Relaxed structures: HfCo

In HfCo, every Hf atom was replaced by Al or Fe. Each began in the structure of HfCo, and the atoms and the lattice relaxed within its symmetry.

HfCo (Pm-3m), spin-polarized, relaxed in PBE (GPAW):
{"group": "Pm-3m", "cell": {"a": 3.172}, "sites": [["Co", "1b", 0.5, 0.5, 0.5], ["Hf", "1a", 0, 0, 0]]}

HfCo (Pm-3m), spin-polarized, relaxed in rev-vdW-DF2 (VASP):
{"group": "Pm-3m", "cell": {"a": 3.124}, "sites": [["Co", "1b", 0.5, 0.5, 0.5], ["Hf", "1a", 0, 0, 0]]}

FeCo (Pm-3m), spin-polarized, relaxed in rev-vdW-DF2 (VASP):
{"group": "Pm-3m", "cell": {"a": 2.818}, "sites": [["Co", "1b", 0.5, 0.5, 0.5], ["Fe", "1a", 0, 0, 0]]}

AlCo (Pm-3m), held on the lattice of HfCo, spin-polarized, relaxed in PBE (GPAW):
{"group": "Pm-3m", "cell": {"a": 3.172}, "sites": [["Al", "1a", 0, 0, 0], ["Co", "1b", 0.5, 0.5, 0.5]]}

AlCo (Pm-3m), held on the lattice of HfCo, spin-polarized, relaxed in rev-vdW-DF2 (VASP):
{"group": "Pm-3m", "cell": {"a": 3.124}, "sites": [["Al", "1a", 0, 0, 0], ["Co", "1b", 0.5, 0.5, 0.5]]}
